Relaxed structures: IF3

In IF3, a fraction x of the I atoms was replaced by Cl. Every composition used one cell of 16 atoms with 4 of these sites, and the atoms and the lattice relaxed.

IF3 (Cmc21), relaxed in rev-vdW-DF2 (VASP):
{"group": "Cmc2_1", "cell": {"a": 5.231, "b": 7.744, "c": 6.83}, "sites": [["F", "4a", 0, 0.1044, 0.5995], ["F", "4a", 0, 0.2312, 0.0063], ["F", "4a", 0, 0.3796, 0.3524], ["I", "4a", 0, 0.1393, 0.2717]]}

IClF6 (Cm), relaxed in rev-vdW-DF2 (VASP):
{"group": "Cm", "cell": {"a": 7.673, "b": 5.316, "c": 6.283, "beta": 93.23}, "sites": [["Cl", "2a", 0.3296, 0.5, 0.2391], ["F", "2a", 0.0653, 0, 0.3887], ["F", "2a", 0.1275, 0.5, 0.1202], ["F", "2a", 0.2474, 0.5, 0.4811], ["F", "2a", 0.276, 0, 0.0198], ["F", "2a", 0.3824, 0, 0.6248], ["F", "2a", 0.4195, 0.5, 0.9221], ["I", "2a", 0.1524, 0, 0.7442]]}

IClF6 (Cm), relaxed in LDA (GPAW):
{"group": "Cm", "cell": {"a": 7.409, "b": 5.043, "c": 6.162, "beta": 93.67}, "sites": [["Cl", "2a", 0.3301, 0.5, 0.2359], ["F", "2a", 0.0751, 0, 0.3844], ["F", "2a", 0.1219, 0.5, 0.1236], ["F", "2a", 0.2524, 0.5, 0.4838], ["F", "2a", 0.275, 0, 0.0236], ["F", "2a", 0.3885, 0, 0.6263], ["F", "2a", 0.4085, 0.5, 0.9229], ["I", "2a", 0.1486, 0, 0.7394]]}

ClF3 (Cmc21), relaxed in rev-vdW-DF2 (VASP):
{"group": "Cmc2_1", "cell": {"a": 5.264, "b": 7.195, "c": 6.18}, "sites": [["Cl", "4a", 0, 0.3339, 0.7469], ["F", "4a", 0, 0.1182, 0.8678], ["F", "4a", 0, 0.2355, 0.5074], ["F", "4a", 0, 0.4381, 0.1078]]}

ClF3 (Cmc21), relaxed in LDA (GPAW):
{"group": "Cmc2_1", "cell": {"a": 5.016, "b": 6.97, "c": 5.892}, "sites": [["Cl", "4a", 0, 0.3331, 0.7513], ["F", "4a", 0, 0.115, 0.8735], ["F", "4a", 0, 0.2347, 0.5009], ["F", "4a", 0, 0.4299, 0.1042]]}
